Fe2RuNi2 (R-3m)

This crystal was derived from Fe2CoNi2 (R-3m; itself made from Ni by substitution) by replacing Co by Ru.

How was it computed?
The geometry is from PBEsol (420 eV cutoff) under symmetry constraints. Values from the machine-learned potential MACE-MPA-0 follow a separate relaxation.

Computing times, on virtual CPUs of a shared Intel Xeon (Granite Rapids) server
Method | k-points | One run
PBEsol | 18×18×18 | 2.2 min on 8 CPUs
MACE-MPA-0 | n/a | under 1 s on 1 CPU
One run is the wall time to compute the 5-atom cell from scratch, at fixed geometry with those k-points, plus any analysis of its bands, orbitals and charges, which differs between methods.

The density of states is a broadened average over interpolated bands, and can be 20% or more from the value at the Fermi level itself. Bulk Fe2RuNi2 was computed with parallel spins. At its relaxed geometry under PBEsol, the lower of two antiparallel starts ends within 15 meV per magnetic atom, so the true order is left open.

Where are the atoms?
data_Fe2RuNi2
_symmetry_space_group_name_H-M 'R-3m'
_symmetry_Int_Tables_number 166
_cell_length_a 2.539
_cell_length_b 2.539
_cell_length_c 30.498
_cell_angle_alpha 90
_cell_angle_beta 90
_cell_angle_gamma 120
loop_
_atom_site_label
_atom_site_fract_x
_atom_site_fract_y
_atom_site_fract_z
Fe1 0 0 0.4027
Ru1 0 0 0
Ni1 0 0 0.1995

What does the calculation predict?
Property | PBEsol | MACE-MPA-0
Formation energy (eV/atom) | 0.103 | 0.111
Spin moment per atom (μB) | 1.05 | n/a
Volume per atom (Å³) | 11.35 | 12.18
Bulk modulus (GPa) | n/a | 170
Density of states at E_F (states/eV per atom) | 1.15 | n/a

It has no band gap in PBEsol, and the states at the Fermi level are mainly Fe d and Ni d.

What is known of its stability?
At 0 K, MACE-MPA-0 finds no imaginary vibration in a supercell of 80 atoms. In PBEsol it is unstable against its elements.